Relaxed structures: PtNiGeSi

Films of PtNiGeSi with (010) faces were cut to different thicknesses. Each has the bulk's composition, and bare surfaces. Indices refer to the conventional cell of the ordered crystal (Pmc21). The in-plane lattice was held at the bulk's, and all atoms relaxed.

PtNiGeSi (Pmc21), relaxed in PBE (GPAW):
{"group": "Pmc2_1", "cell": {"a": 3.549, "b": 5.998, "c": 5.483}, "sites": [["Ge", "2b", 0.5, 0.1843, 0.8225], ["Ni", "2b", 0.5, 0.4519, 0.4964], ["Pt", "2a", 0, 0.0761, 0.4911], ["Si", "2a", 0, 0.3608, 0.19]]}

The (010) surface of PtNiGeSi (Pmc21), 6.0 Å film, relaxed in PBE (GPAW):
8
Lattice="5.4828 0 0 0 3.5486 0 0 0 18.0853" pbc="T T F"
Pt 2.804 0 6.782
Ge 4.527 1.774 6.999
Si 0.988 0 8.258
Ni 2.647 1.774 8.804
Ni 5.388 1.774 9.282
Si 3.73 0 9.828
Ge 1.785 1.774 11.086
Pt 0.062 0 11.303

The (010) surface of PtNiGeSi (Pmc21), 12.0 Å film, relaxed in PBE (GPAW):
16
Lattice="5.4828 0 0 0 3.5486 0 0 0 24.0838" pbc="T T F"
Pt 2.846 0 6.792
Ge 4.597 1.774 6.972
Si 0.977 0 8.193
Ni 2.712 1.774 8.772
Ni 5.413 1.774 9.315
Si 3.776 0 9.841
Ge 1.712 1.774 10.921
Pt 5.381 0 11.605
Pt 2.64 0 12.479
Ge 4.453 1.774 13.163
Si 1.035 0 14.243
Ni 2.672 1.774 14.768
Ni 5.453 1.774 15.311
Si 3.719 0 15.891
Ge 1.855 1.774 17.112
Pt 0.104 0 17.292

The (010) surface of PtNiGeSi (Pmc21), 18.0 Å film, relaxed in PBE (GPAW):
24
Lattice="5.4828 0 0 0 3.5486 0 0 0 30.0824" pbc="T T F"
Pt 2.873 0 6.798
Ge 4.635 1.774 6.959
Si 0.99 0 8.179
Ni 2.731 1.774 8.772
Ni 5.441 1.774 9.319
Si 3.81 0 9.808
Ge 1.74 1.774 10.923
Pt 5.393 0 11.595
Pt 2.646 0 12.495
Ge 4.456 1.774 13.145
Si 0.991 0 14.195
Ni 2.674 1.774 14.754
Ni 5.415 1.774 15.328
Si 3.732 0 15.887
Ge 1.714 1.774 16.937
Pt 5.388 0 17.587
Pt 2.651 0 18.487
Ge 4.481 1.774 19.159
Si 1.069 0 20.274
Ni 2.699 1.774 20.763
Ni 5.472 1.774 21.311
Si 3.732 0 21.903
Ge 1.894 1.774 23.123
Pt 0.132 0 23.285
